Relaxed structures: Sr2Au

In Sr2Au, every Au atom was replaced by Cu or Ag. Each began in the structure of Sr2Au, and the atoms and the lattice relaxed within its symmetry.

Sr2Au (Pnnm), relaxed in MS-PBEl (VASP):
{"group": "Pnnm", "cell": {"a": 7.342, "b": 7.656, "c": 4.588}, "sites": [["Au", "2a", 0, 0, 0], ["Sr", "4g", 0.2338, 0.8269, 0.5]]}

Sr2Au (Pnnm), relaxed in HISS (our DFT code):
{"group": "Pnnm", "cell": {"a": 7.294, "b": 7.584, "c": 4.659}, "sites": [["Au", "2a", 0, 0, 0], ["Sr", "4g", 0.2319, 0.8269, 0.5]]}

Sr2Au (Pnnm), relaxed in vdW-DF-C09 (SIESTA):
{"group": "Pnnm", "cell": {"a": 7.241, "b": 7.379, "c": 4.395}, "sites": [["Au", "2a", 0, 0, 0], ["Sr", "4g", 0.2479, 0.3409, 0]]}

Sr2Cu (Pnnm), relaxed in PBEsol (our DFT code):
{"group": "Pnnm", "cell": {"a": 7.073, "b": 7.407, "c": 4.368}, "sites": [["Cu", "2a", 0, 0, 0], ["Sr", "4g", 0.2386, 0.8289, 0.5]]}

Sr2Cu (Pnnm), relaxed in MS-PBEl (VASP):
{"group": "Pnnm", "cell": {"a": 7.273, "b": 7.617, "c": 4.485}, "sites": [["Cu", "2a", 0, 0, 0], ["Sr", "4g", 0.2372, 0.8276, 0.5]]}

Sr2Cu (Pnnm), relaxed in HSE06 (our DFT code):
{"group": "Pnnm", "cell": {"a": 7.246, "b": 7.586, "c": 4.557}, "sites": [["Cu", "2a", 0, 0, 0], ["Sr", "4g", 0.2372, 0.8282, 0.5]]}

Sr2Cu (Pnnm), relaxed in HISS (our DFT code):
{"group": "Pnnm", "cell": {"a": 7.284, "b": 7.639, "c": 4.555}, "sites": [["Cu", "2a", 0, 0, 0], ["Sr", "4g", 0.2391, 0.8293, 0.5]]}

Sr2Cu (Pnnm), relaxed in vdW-DF-C09 (SIESTA):
{"group": "Pnnm", "cell": {"a": 7.119, "b": 7.275, "c": 4.314}, "sites": [["Cu", "2a", 0, 0, 0], ["Sr", "4g", 0.2472, 0.8353, 0.5]]}

Sr2Ag (Pnnm), relaxed in PBEsol (our DFT code):
{"group": "Pnnm", "cell": {"a": 7.291, "b": 7.661, "c": 4.459}, "sites": [["Ag", "2a", 0, 0, 0], ["Sr", "4g", 0.2479, 0.8341, 0.5]]}

Sr2Ag (Pnnm), relaxed in MS-PBEl (VASP):
{"group": "Pnnm", "cell": {"a": 7.51, "b": 7.88, "c": 4.599}, "sites": [["Ag", "2a", 0, 0, 0], ["Sr", "4g", 0.2445, 0.832, 0.5]]}

Sr2Ag (Pnnm), relaxed in HSE06 (our DFT code):
{"group": "Pnnm", "cell": {"a": 7.433, "b": 7.825, "c": 4.642}, "sites": [["Ag", "2a", 0, 0, 0], ["Sr", "4g", 0.2464, 0.8344, 0.5]]}

Sr2Ag (Pnnm), relaxed in HISS (our DFT code):
{"group": "Pnnm", "cell": {"a": 7.474, "b": 7.87, "c": 4.642}, "sites": [["Ag", "2a", 0, 0, 0], ["Sr", "4g", 0.2472, 0.8344, 0.5]]}

Sr2Ag (Pnnm), relaxed in vdW-DF-C09 (SIESTA):
{"group": "Pnnm", "cell": {"a": 7.388, "b": 7.472, "c": 4.348}, "sites": [["Ag", "2a", 0, 0, 0], ["Sr", "4g", 0.2394, 0.3445, 0]]}

Sr2Cu (Pnnm), held on the lattice of Sr2Au, relaxed in r2SCAN (our DFT code):
{"group": "Pnnm", "cell": {"a": 7.253, "b": 7.586, "c": 4.531}, "sites": [["Cu", "2a", 0, 0, 0], ["Sr", "4g", 0.2302, 0.824, 0.5]]}

Sr2Cu (Pnnm), held on the lattice of Sr2Au, relaxed in PBEsol (our DFT code):
{"group": "Pnnm", "cell": {"a": 7.142, "b": 7.485, "c": 4.463}, "sites": [["Cu", "2a", 0, 0, 0], ["Sr", "4g", 0.2322, 0.8252, 0.5]]}

Sr2Cu (Pnnm), held on the lattice of Sr2Au, relaxed in MS-PBEl (VASP):
{"group": "Pnnm", "cell": {"a": 7.342, "b": 7.656, "c": 4.588}, "sites": [["Cu", "2a", 0, 0, 0], ["Sr", "4g", 0.2309, 0.8243, 0.5]]}

Sr2Cu (Pnnm), held on the lattice of Sr2Au, relaxed in HSE06 (our DFT code):
{"group": "Pnnm", "cell": {"a": 7.27, "b": 7.567, "c": 4.646}, "sites": [["Cu", "2a", 0, 0, 0], ["Sr", "4g", 0.2321, 0.8258, 0.5]]}

Sr2Cu (Pnnm), held on the lattice of Sr2Au, relaxed in HISS (our DFT code):
{"group": "Pnnm", "cell": {"a": 7.293, "b": 7.584, "c": 4.66}, "sites": [["Cu", "2a", 0, 0, 0], ["Sr", "4g", 0.2322, 0.8257, 0.5]]}

Sr2Cu (Pnnm), held on the lattice of Sr2Au, relaxed in vdW-DF-C09 (SIESTA):
{"group": "Pnnm", "cell": {"a": 7.243, "b": 7.376, "c": 4.397}, "sites": [["Cu", "2a", 0, 0, 0], ["Sr", "4g", 0.2325, 0.8222, 0.5]]}
